Relaxed structures: Pd2Sn

In Pd2Sn, a fraction x of the Sn atoms was replaced by Pb. Every composition used one cell of 12 atoms with 4 of these sites, and the atoms and the lattice relaxed.

Pd2Sn (Pnma), relaxed in PBEsol (VASP):
{"group": "Pnma", "cell": {"a": 5.615, "b": 4.333, "c": 8.11}, "sites": [["Pd", "4c", 0.0499, 0.25, 0.7888], ["Pd", "4c", 0.1738, 0.25, 0.4403], ["Sn", "4c", 0.2011, 0.25, 0.1113]]}
